Relaxed structures: TlO4Cl

Films of TlO4Cl were cut with (001), (010) or (100) faces. Each has the bulk's composition, and bare surfaces. The in-plane lattice was held at the bulk's, and all atoms relaxed.

TlO4Cl (Pnma), relaxed in r2SCAN+rVV10:
{"group": "Pnma", "cell": {"a": 9.111, "b": 5.708, "c": 7.342}, "sites": [["Cl", "4c", 0.0745, 0.25, 0.6901], ["O", "4c", 0.0613, 0.75, 0.4108], ["O", "4c", 0.1993, 0.25, 0.5672], ["O", "8d", 0.082, 0.043, 0.806], ["Tl", "4c", 0.1772, 0.25, 0.1691]]}

The (001) surface of TlO4Cl (Pnma), 11.2 Å film, relaxed in r2SCAN+rVV10:
36
Lattice="9.1272 0 0 0 5.6999 0 0 0 23.3069" pbc="T T F"
O 6.327 1.425 6.653
O 3.965 1.425 6.95
Tl 7.501 4.275 7.455
O 0.681 0.238 7.611
Cl 5.24 1.425 7.603
O 0.681 2.612 7.611
Cl 0.646 1.425 8.448
O 5.356 0.239 8.459
O 5.356 2.611 8.459
Tl 2.921 4.275 8.582
O 8.562 1.425 9.24
O 1.813 1.425 9.317
O 7.386 4.275 10.258
O 0.617 4.275 10.577
Tl 6.158 1.425 11.083
O 3.773 3.096 11.225
Cl 8.461 4.275 11.235
O 3.773 5.454 11.225
O 8.336 3.096 12.082
Cl 3.898 4.275 12.072
O 8.336 5.454 12.082
Tl 1.595 1.425 12.224
O 5.18 4.275 12.73
O 2.823 4.275 13.049
O 6.377 1.425 13.99
O 3.999 1.425 14.067
Tl 7.484 4.275 14.725
O 0.792 0.239 14.848
O 0.792 2.611 14.848
Cl 5.209 1.425 14.859
O 5.245 0.238 15.696
Cl 0.677 1.425 15.704
O 5.245 2.612 15.696
Tl 2.938 4.275 15.852
O 8.528 1.425 16.357
O 1.764 1.425 16.654

The (010) surface of TlO4Cl (Pnma), 8.6 Å film, relaxed in HSE06:
36
Lattice="7.6885 0 0 0 9.5072 0 0 0 21.1277" pbc="T T F"
O 2.216 3.995 6.477
O 1.628 8.749 6.477
O 0.315 3.186 7.611
Cl 1.401 4.115 7.645
O 3.529 7.94 7.611
Cl 2.443 8.869 7.645
Tl 4.756 2.959 7.75
Tl 6.777 7.712 7.75
O 2.942 0.704 7.773
O 0.902 5.457 7.773
O 2.237 3.831 8.815
O 1.607 8.584 8.815
O 6.171 0.689 9.388
O 5.362 5.442 9.388
Cl 5.332 0.629 10.564
Tl 1.327 1.631 10.564
O 4.459 1.784 10.564
O 6.96 4.181 10.564
Cl 6.2 5.382 10.564
Tl 2.518 6.385 10.564
O 7.074 6.538 10.564
O 4.573 8.934 10.564
O 6.171 0.689 11.74
O 5.362 5.442 11.74
O 2.237 3.831 12.313
O 1.607 8.584 12.313
O 2.942 0.704 13.354
Tl 4.756 2.959 13.378
O 0.902 5.457 13.354
Tl 6.777 7.712 13.378
O 0.315 3.186 13.517
Cl 1.401 4.115 13.483
O 3.529 7.94 13.517
Cl 2.443 8.869 13.483
O 2.216 3.995 14.651
O 1.628 8.749 14.651

The (010) surface of TlO4Cl (Pnma), 8.6 Å film, relaxed in PBEsol:
36
Lattice="7.4937 0 0 0 9.2822 0 0 0 21.1277" pbc="T T F"
O 2.213 3.907 6.54
O 1.534 8.548 6.54
O 0.3 3.062 7.692
Cl 1.392 4.009 7.726
O 3.447 7.703 7.692
Cl 2.355 8.65 7.726
Tl 4.672 2.891 7.829
Tl 6.569 7.532 7.829
O 2.865 0.724 7.881
O 0.882 5.365 7.881
O 2.25 3.715 8.907
O 1.496 8.356 8.907
O 6.037 0.668 9.372
O 5.203 5.309 9.372
Cl 5.186 0.634 10.564
Tl 1.335 1.544 10.564
O 4.349 1.844 10.564
O 6.873 4.093 10.564
Cl 6.055 5.275 10.564
Tl 2.411 6.185 10.564
O 6.891 6.485 10.564
O 4.368 8.734 10.564
O 6.037 0.668 11.756
O 5.203 5.309 11.756
O 2.25 3.715 12.22
O 1.496 8.356 12.22
O 2.865 0.724 13.247
O 0.882 5.365 13.247
Tl 4.672 2.891 13.299
Tl 6.569 7.532 13.299
O 0.3 3.062 13.436
Cl 1.392 4.009 13.402
O 3.447 7.703 13.436
Cl 2.355 8.65 13.402
O 2.213 3.907 14.588
O 1.534 8.548 14.588

The (010) surface of TlO4Cl (Pnma), 8.6 Å film, relaxed in r2SCAN:
36
Lattice="7.4845 0 0 0 9.2956 0 0 0 21.1277" pbc="T T F"
O 2.164 3.922 6.543
O 1.578 8.57 6.543
Tl 4.722 2.907 7.797
O 0.337 3.019 7.764
Cl 1.389 4.006 7.751
Tl 6.505 7.555 7.797
O 3.405 7.667 7.764
Cl 2.353 8.654 7.751
O 2.913 0.687 7.908
O 0.829 5.334 7.908
O 2.29 3.757 8.896
O 1.452 8.404 8.896
O 6.017 0.667 9.378
O 5.21 5.314 9.378
Cl 5.168 0.645 10.564
Tl 1.314 1.581 10.564
O 4.35 1.857 10.564
O 6.884 4.122 10.564
Cl 6.059 5.293 10.564
Tl 2.428 6.228 10.564
O 6.877 6.504 10.564
O 4.343 8.77 10.564
O 6.017 0.667 11.75
O 5.21 5.314 11.75
O 2.29 3.757 12.231
O 1.452 8.404 12.231
O 2.913 0.687 13.22
O 0.829 5.334 13.22
Tl 4.722 2.907 13.33
Tl 6.505 7.555 13.33
O 0.337 3.019 13.364
Cl 1.389 4.006 13.377
O 3.405 7.667 13.364
Cl 2.353 8.654 13.377
O 2.164 3.922 14.585
O 1.578 8.57 14.585

The (010) surface of TlO4Cl (Pnma), 8.6 Å film, relaxed in r2SCAN+rVV10:
36
Lattice="7.3395 0 0 0 9.1272 0 0 0 21.1277" pbc="T T F"
O 2.102 3.834 6.546
O 1.567 8.398 6.546
O 0.341 2.885 7.828
Tl 4.696 2.88 7.781
Cl 1.358 3.912 7.772
O 3.328 7.449 7.828
Tl 6.313 7.443 7.781
Cl 2.312 8.476 7.772
O 2.92 0.657 7.923
O 0.75 5.22 7.923
O 2.291 3.71 8.899
O 1.379 8.274 8.899
O 5.909 0.661 9.379
O 5.1 5.224 9.379
Cl 5.059 0.668 10.564
Tl 1.303 1.552 10.564
O 4.285 1.908 10.564
O 6.815 4.09 10.564
Cl 5.95 5.232 10.564
Tl 2.367 6.116 10.564
O 6.724 6.471 10.564
O 4.194 8.653 10.564
O 5.909 0.661 11.749
O 5.1 5.224 11.749
O 2.291 3.71 12.228
O 1.379 8.274 12.228
O 2.92 0.657 13.205
O 0.75 5.22 13.205
O 0.341 2.885 13.3
Tl 4.696 2.88 13.347
O 3.328 7.449 13.3
Tl 6.313 7.443 13.347
Cl 1.358 3.912 13.356
Cl 2.312 8.476 13.356
O 2.102 3.834 14.581
O 1.567 8.398 14.581

The (100) surface of TlO4Cl (Pnma), 9.3 Å film, relaxed in HSE06:
24
Lattice="5.9301 0 0 0 7.6885 0 0 0 21.1383" pbc="T T F"
O 1.483 4.61 6.02
Tl 1.483 1.709 6.905
Cl 1.483 5.533 7.112
O 0.312 6.377 7.052
O 2.653 6.377 7.052
O 4.448 2.718 7.678
O 1.483 4.804 8.359
Cl 4.448 2.146 8.996
O 3.271 1.32 9.156
O 5.624 1.32 9.156
Tl 4.448 6.041 9.32
O 4.448 3.174 9.992
O 1.483 7.018 11.146
Tl 1.483 2.196 11.818
O 0.306 5.164 11.983
O 2.659 5.164 11.983
Cl 1.483 5.99 12.142
O 4.448 0.96 12.779
O 1.483 6.563 13.461
Cl 4.448 1.689 14.026
O 3.277 2.533 14.086
O 5.618 2.533 14.086
Tl 4.448 5.554 14.233
O 4.448 0.765 15.119

The (100) surface of TlO4Cl (Pnma), 9.3 Å film, relaxed in PBEsol:
24
Lattice="5.7484 0 0 0 7.4937 0 0 0 21.1383" pbc="T T F"
O 1.437 4.478 6.03
Tl 1.437 1.67 7.017
O 0.252 6.252 7.106
O 2.623 6.252 7.106
Cl 1.437 5.392 7.152
O 4.311 2.723 7.777
O 1.437 4.631 8.404
Cl 4.311 2.095 9.091
O 3.12 1.248 9.223
O 5.503 1.248 9.223
Tl 4.311 5.878 9.341
O 4.311 3.095 10.14
O 1.437 6.841 10.998
Tl 1.437 2.131 11.797
O 0.245 4.995 11.915
O 2.629 4.995 11.915
Cl 1.437 5.842 12.048
O 4.311 0.884 12.734
O 1.437 6.47 13.361
Cl 4.311 1.646 13.987
O 3.126 2.505 14.032
O 5.497 2.505 14.032
Tl 4.311 5.417 14.121
O 4.311 0.731 15.109

The (100) surface of TlO4Cl (Pnma), 9.3 Å film, relaxed in r2SCAN:
24
Lattice="5.7554 0 0 0 7.4845 0 0 0 21.1383" pbc="T T F"
O 1.439 4.392 6.214
Tl 1.439 1.554 6.944
Cl 1.439 5.313 7.322
O 0.26 6.168 7.261
O 2.618 6.168 7.261
O 4.317 2.845 7.773
O 1.439 4.573 8.575
Cl 4.317 2.17 9.049
O 3.132 1.32 9.15
O 5.501 1.32 9.15
Tl 4.317 5.966 9.532
O 4.317 3.117 10.137
O 1.439 6.86 11.001
Tl 1.439 2.224 11.606
O 0.254 5.062 11.989
O 2.623 5.062 11.989
Cl 1.439 5.912 12.09
O 4.317 0.831 12.564
O 1.439 6.587 13.366
Cl 4.317 1.571 13.816
O 3.138 2.426 13.877
O 5.495 2.426 13.877
Tl 4.317 5.296 14.194
O 4.317 0.65 14.924

The (100) surface of TlO4Cl (Pnma), 9.3 Å film, relaxed in r2SCAN+rVV10:
24
Lattice="5.6999 0 0 0 7.3395 0 0 0 21.1383" pbc="T T F"
O 1.425 4.185 6.442
Tl 1.425 1.371 6.916
O 0.247 5.986 7.44
O 2.603 5.986 7.44
Cl 1.425 5.132 7.528
O 4.275 2.935 7.769
O 1.425 4.429 8.798
Cl 4.275 2.215 9.012
O 3.092 1.355 9.086
O 5.458 1.355 9.086
Tl 4.275 5.974 9.721
O 4.275 3.113 10.143
O 1.425 6.783 10.995
Tl 1.425 2.304 11.417
O 0.242 5.025 12.053
O 2.608 5.025 12.053
Cl 1.425 5.885 12.126
O 4.275 0.759 12.34
O 1.425 6.605 13.37
Cl 4.275 1.462 13.61
O 3.097 2.316 13.698
O 5.453 2.316 13.698
Tl 4.275 5.041 14.222
O 4.275 0.515 14.697
